Relaxed structures: TaMoS2Se2

One point defect at a time was put into TaMoS2Se2: S vacancy (next to 3 Ta); S-on-Se antisite (next to 3 Ta); Se-on-Mo antisite. The perfect cell has 24 atoms. Its lattice was held, and the atoms relaxed.

A neutral S-on-Se antisite (next to 3 Ta) in TaMoS2Se2 (P3m1), 24-atom cell, relaxed in PBE+D3(BJ) (GPAW):
{"group": "P3m1", "cell": {"a": 6.579, "c": 12.337}, "sites": [["Mo", "1a", 0, 0, 0.74], ["Mo", "3d", 0.5001, 0.0001, 0.7405], ["S", "1a", 0, 0, 0.1302], ["S", "1a", 0, 0, 0.387], ["S", "1b", "1/3", "2/3", 0.6188], ["S", "3d", 0.3338, 0.1669, 0.6187], ["S", "3d", 0.5003, 0.0006, 0.384], ["Se", "1b", "1/3", "2/3", 0.8767], ["Se", "3d", 0.3325, 0.1662, 0.8769], ["Se", "3d", 0.5001, 0.0002, 0.1173], ["Ta", "1b", "1/3", "2/3", 0.259], ["Ta", "3d", 0.3293, 0.1647, 0.2588]]}

A neutral Se-on-Mo antisite in TaMoS2Se2 (P3m1), 24-atom cell, relaxed in PBE+D3(BJ) (GPAW):
24
Lattice="6.5791 0 0 -3.2896 5.6977 0 0 0 12.3372" pbc="T T T"
Se 1.633 2.847 1.472
Se 4.928 2.847 1.472
Se -0.009 5.691 1.479
Se 3.281 5.69 1.481
Ta 1.631 0.956 3.223
Ta 4.93 0.956 3.223
Ta -0.009 3.789 3.227
Ta 3.281 3.784 3.224
S 1.635 2.848 4.78
S 4.926 2.848 4.78
S -0.009 5.692 4.766
S 3.281 5.692 4.764
S 1.809 0.954 7.506
S 4.752 0.954 7.506
S -0.009 3.749 7.634
S 3.281 3.769 7.714
Se -0.009 0.657 8.998
Mo 1.698 2.783 9.135
Mo 4.864 2.783 9.135
Mo -0.009 5.638 9.103
Se 1.735 0.886 10.843
Se 4.826 0.886 10.843
Se -0.009 3.736 10.794
Se 3.281 3.636 10.891
